Relaxed structures: In5AlP6

In In5AlP6, every P atom was replaced by N, As or Sb. Each began in the structure of In5AlP6, and the atoms and the lattice relaxed within its symmetry.

In5AlSb6 (P-4m2), relaxed in PBEsol (VASP):
{"group": "P-4m2", "cell": {"a": 4.583, "c": 19.301}, "sites": [["Al", "1d", 0, 0, 0.5], ["In", "1b", 0.5, 0.5, 0], ["In", "2e", 0, 0, 0.1699], ["In", "2f", 0.5, 0.5, 0.3398], ["Sb", "2g", 0, 0.5, 0.2549], ["Sb", "2g", 0, 0.5, 0.5747], ["Sb", "2g", 0, 0.5, 0.915]]}

In5AlAs6 (P-4m2), held on the lattice of In5AlP6, relaxed in PBEsol (VASP):
{"group": "P-4m2", "cell": {"a": 4.109, "c": 17.396}, "sites": [["Al", "1d", 0, 0, 0.5], ["As", "2g", 0, 0.5, 0.2565], ["As", "2g", 0, 0.5, 0.5716], ["As", "2g", 0, 0.5, 0.9145], ["In", "1b", 0.5, 0.5, 0], ["In", "2e", 0, 0, 0.1711], ["In", "2f", 0.5, 0.5, 0.342]]}
